Computed properties of Mg2Ir2Ga3 (C2/m)

The starting structure is a calculated one from the Alexandria database (agm003310758).

Structure relaxed by r2SCAN in the program VASP. Relaxed separately: PBEsol (VASP) and the machine-learned potential PET-OMat-S.

Computing times, on virtual CPUs of a shared AMD EPYC server
Method | k-points | One run
r2SCAN (VASP) | 11×11×6 | not given
r2SCAN (GPAW) | 11×11×6 | 9.6 min on 8 CPUs
PBEsol (VASP) | 11×11×6 | not given
mBEEF (VASP) | 11×11×6 | not given
TPSS (VASP) | 11×11×6 | not given
PET-OMat-S | n/a | under 1 s on 1 CPU
One run is the wall time to compute the 7-atom cell from scratch, at fixed geometry with those k-points, plus any analysis of its bands, orbitals and charges, which differs between methods.

The density of states is a broadened average over interpolated bands, and can be 20% or more from the value at the Fermi level itself.

The crystal is monoclinic (C2/m). Its primitive cell in POSCAR format:
Mg2Ir2Ga3
1.0
-1.9362 -4.7458 -0.0013
1.9362 -4.7458 -0.0013
0 2.4857 6.4186
Mg Ga Ir
2 3 2
Direct
0.3438 0.3438 0.1959
0.6562 0.6562 0.8041
0 0 0
0.1365 0.1365 0.4581
0.8635 0.8635 0.5419
0.3654 0.3654 0.7939
0.6346 0.6346 0.2061

Method | Formation energy (eV/atom) | Volume per atom (Å³) | Bulk modulus (GPa) | Density of states at E_F (states/eV per atom)
r2SCAN | −0.515 | 16.85 | n/a | 0.36
PBEsol | −0.452 | 16.73 | n/a | 0.38
PET-OMat-S | −0.451 | 17.38 | 89 | n/a

It has no band gap in r2SCAN.

At 0 K, PET-OMat-S finds no imaginary vibration in a supercell of 56 atoms.